Computed properties of Sc3HfAl2C2 (P3m1)

This crystal was built from Sc3HfSn2C2 (P3m1) by replacing Sn by Al.

How was it computed?
Structure relaxed by r2SCAN in our DFT code. Relaxed separately: PBEsol (our DFT code).

Computing times, on virtual CPUs of a shared AMD EPYC server
Method | k-points | One run
r2SCAN (our DFT code) | 12×12×3 | 58 s on 1 CPU
PBEsol (our DFT code) | 12×12×3 | 38 s on 1 CPU
LAK (VASP) | 12×12×3 | not given
mBEEF (VASP) | 12×12×3 | not given
HSE06 (our DFT code) | 10×10×3 | 72 s on 4 CPUs
One run is the wall time to compute the 8-atom cell from scratch, at fixed geometry with those k-points, plus any analysis of its bands, orbitals and charges, which differs between methods.

The formation energy's elemental references include diamond-cubic C. The resistivity is only the part that phonons cause in a perfect, ordered crystal, by the Boltzmann equation with harmonic phonons and no thermal expansion. In tests, half of 74 compounds measured 1.1 to 2 times r2SCAN's value, or 1.2 to 2.1 times PBEsol's, in part from their defects. A quarter measured more, carbides often several times as much, and a few about a third less than was computed. Spin-orbit coupling is left out, and can matter with Hf: in tests with Ta, W, Re, Ir and Pt, leaving it out put the resistivity 4 to 36% low. With a mean free path under about 3 nm a real metal's resistivity begins to saturate. That is left out, and may be why PBEsol puts titanium's and vanadium's about 25% high. The mean over directions is the inverse of the mean conductivity, and is near a polycrystal's value.

What does the calculation predict?
Property | r2SCAN | PBEsol
Formation energy (eV/atom) | −0.629 | −0.537
Volume per atom (Å³) | 17.31 | 16.92
Resistivity from phonons at 300 K (mean over directions), in μΩ cm | n/a | 117.4
Bulk modulus (GPa) | n/a | 103

It has no band gap in r2SCAN, and the states at the Fermi level are mainly Sc d and Al p. It has none in HSE06 either.

What is known of its stability?
At 0 K, r2SCAN finds an imaginary vibration in a supercell of 256 atoms, which may only come from too few k-points, though PBEsol finds no imaginary vibration in a supercell of 400 atoms.

Where are the atoms?
{"space_group": "P3m1 (No. 156)", "abc_angstrom": [3.284, 3.284, 14.827], "angles": [90, 90, 120], "sites": [["C", "1c", 0.6667, 0.3333, 0.4192], ["C", "1c", 0.6667, 0.3333, 0.9116], ["Sc", "1a", 0, 0, 0.0016], ["Sc", "1a", 0, 0, 0.3362], ["Sc", "1b", 0.3333, 0.6667, 0.5031], ["Al", "1a", 0, 0, 0.6702], ["Al", "1b", 0.3333, 0.6667, 0.1665], ["Hf", "1b", 0.3333, 0.6667, 0.8323]]}